Relaxed structures: Y3LuO6

Biaxial strain was applied to Y3LuO6 in the (0001) plane. Positive strain is tensile. The atoms and the rest of the lattice relaxed, so that the only stress is the imposed one.

Y3LuO6 (R3), +2.4% biaxial strain in the (0001) plane, relaxed in PBE (GPAW):
{"group": "R3", "cell": {"a": 5.902, "c": 14.783}, "sites": [["Lu", "3a", 0, 0, 0.3577], ["O", "9b", 0.0423, 0.3694, 0.4168], ["O", "9b", 0.0438, 0.6686, 0.9173], ["Y", "3a", 0, 0, 0.1401], ["Y", "3a", 0, 0, 0.6405], ["Y", "3a", 0, 0, 0.8593]]}
